Relaxed structures: Ga2PCl

In Ga2PCl, every Ga atom was replaced by Al or In. Each began in the structure of Ga2PCl, and the atoms and the lattice relaxed within its symmetry.

Ga2PCl (P-6m2), unstable to distortion according to a learned potential, relaxed in rev-vdW-DF2 (Quantum ESPRESSO):
{"group": "P-6m2", "cell": {"a": 3.853, "c": 17.929}, "sites": [["Cl", "2h", "1/3", "2/3", 0.1886], ["Ga", "2h", "1/3", "2/3", 0.3972], ["Ga", "2i", "2/3", "1/3", 0.106], ["P", "2g", 0, 0, 0.3697]]}

In2PCl (P-6m2), unstable to distortion according to a learned potential, relaxed in rev-vdW-DF2 (Quantum ESPRESSO):
{"group": "P-6m2", "cell": {"a": 4.18, "c": 18.26}, "sites": [["Cl", "2h", "1/3", "2/3", 0.196], ["In", "2h", "1/3", "2/3", 0.398], ["In", "2i", "2/3", "1/3", 0.1135], ["P", "2g", 0, 0, 0.3653]]}

Al2PCl (P-6m2), held on the lattice of Ga2PCl, relaxed in rev-vdW-DF2 (Quantum ESPRESSO):
{"group": "P-6m2", "cell": {"a": 3.854, "c": 17.933}, "sites": [["Al", "2h", "1/3", "2/3", 0.3903], ["Al", "2i", "2/3", "1/3", 0.1094], ["Cl", "2h", "1/3", "2/3", 0.1934], ["P", "2g", 0, 0, 0.3709]]}
